Relaxed structures: NaSn2As2

In NaSn2As2, every Na atom was replaced by K or Cd. Each began in the structure of NaSn2As2, and the atoms and the lattice relaxed within its symmetry.

KSn2As2 (R-3m), relaxed in PBEsol (VASP):
{"group": "R-3m", "cell": {"a": 4.051, "c": 29.413}, "sites": [["As", "6c", 0, 0, 0.414], ["K", "3a", 0, 0, 0], ["Sn", "6c", 0, 0, 0.2072]]}

CdSn2As2 (R-3m), relaxed in r2SCAN (VASP):
{"group": "R-3m", "cell": {"a": 4.063, "c": 25.904}, "sites": [["As", "6c", 0, 0, 0.4002], ["Cd", "3a", 0, 0, 0], ["Sn", "6c", 0, 0, 0.2103]]}
